Relaxed structures: ZrMoN2

Biaxial strain was applied to ZrMoN2 in the (10-10) plane. Positive strain is tensile. Indices refer to the conventional cell of the ordered crystal (R-3m). On the cubic axes of the simpler crystal in which Zr and Mo aren't told apart, (10-10) is of the type {211}. The atoms and the rest of the lattice relaxed, so that the only stress is the imposed one.

ZrMoN2 (R-3m), -1.5% biaxial strain in the (10-10) plane, relaxed in PBE (VASP):
{"group": "C2/m", "cell": {"a": 5.642, "b": 3.15, "c": 5.261, "beta": 110.21}, "sites": [["Mo", "2a", 0, 0, 0], ["N", "4i", 0.2493, 0.5, 0.2469], ["Zr", "2d", 0, 0.5, 0.5]]}

ZrMoN2 (R-3m), -0.75% biaxial strain in the (10-10) plane, relaxed in PBE (VASP):
{"group": "C2/m", "cell": {"a": 5.586, "b": 3.174, "c": 5.301, "beta": 110.22}, "sites": [["Mo", "2a", 0, 0, 0], ["N", "4i", 0.2493, 0.5, 0.2474], ["Zr", "2d", 0, 0.5, 0.5]]}

ZrMoN2 (R-3m), +0.75% biaxial strain in the (10-10) plane, relaxed in PBE (VASP):
{"group": "C2/m", "cell": {"a": 5.494, "b": 3.222, "c": 5.382, "beta": 110.23}, "sites": [["Mo", "2a", 0, 0, 0], ["N", "4i", 0.249, 0.5, 0.2477], ["Zr", "2d", 0, 0.5, 0.5]]}

ZrMoN2 (R-3m), +1.5% biaxial strain in the (10-10) plane, relaxed in PBE (VASP):
{"group": "C2/m", "cell": {"a": 5.448, "b": 3.246, "c": 5.422, "beta": 110.24}, "sites": [["Mo", "2a", 0, 0, 0], ["N", "4i", 0.2487, 0.5, 0.2475], ["Zr", "2d", 0, 0.5, 0.5]]}

ZrMoN2 (R-3m), +1.5% biaxial strain in the (10-10) plane, other dimensions held, relaxed in PBE (VASP):
{"group": "C2/m", "cell": {"a": 5.539, "b": 3.246, "c": 5.412, "beta": 109.95}, "sites": [["Mo", "2a", 0, 0, 0], ["N", "4i", 0.2494, 0.5, 0.2484], ["Zr", "2d", 0, 0.5, 0.5]]}
